Computed properties of Al5P3BiSb (R3m)

This crystal was modelled from Al5P3AsSb (R3m; itself made from AlP by substitution) by replacing As by Bi.

We optimised the atoms and lattice with plane-wave r2SCAN in our DFT code, keeping the symmetry. We then ran the hybrid HSE06 (VASP) on the result. For comparison we relaxed it with PBEsol (our DFT code) and r2SCAN+SOC (our DFT code).

Computing times, on virtual CPUs of a shared AMD EPYC server
Method | k-points | One run
r2SCAN (our DFT code) | 9×9×9 | 2.1 min on 1 CPU
PBEsol (our DFT code) | 9×9×9 | 82 s on 1 CPU
r2SCAN+SOC (our DFT code) | 9×9×9 | 2.4 min on 2 CPUs
HISS (our DFT code) | 9×9×9 | 63 s on 16 CPUs
HSE06 (VASP) | 8×8×8 | not given
One run is the wall time to compute the 10-atom cell from scratch, at fixed geometry with those k-points, plus any analysis of its bands, orbitals and charges, which differs between methods. HSE06 (VASP) takes its exact exchange from every second k-point along each axis.

The formation energy's elemental references include orthorhombic P. The density of states is a broadened average over interpolated bands, and can be 20% or more from the value at the Fermi level itself.

The crystal is trigonal (R3m). Its primitive cell in extended XYZ format, in Å:
10
Lattice="-4.0826 0 0 2.0413 -3.5356 0 2.0413 1.1785 16.806" pbc="T T T"
Al 0 0 0.085
Al 2.041 -1.179 13.011
Al 0 0 9.936
Al 0 -2.357 6.855
Al -2.041 -1.179 3.781
P 0 0 12.316
P 0 -2.357 9.232
P -2.041 -1.179 6.153
Bi 2.041 -1.179 15.735
Sb 0 0 2.726

At 0 K, r2SCAN finds no imaginary vibration at the zone centre.

Property | r2SCAN | HSE06 | PBEsol | r2SCAN+SOC
Band gap (eV) | 0.02 | 0.28 | 0.00 | 0.00
Formation energy (eV/atom) | −0.396 | n/a | −0.255 | −0.390
Volume per atom (Å³) | 24.26 | n/a | 24.01 | 24.22
Density of states at E_F (states/eV per atom) | n/a | n/a | 0.09 | 0.07
Highest phonon at Γ (cm⁻¹) | 443 | n/a | 433 | n/a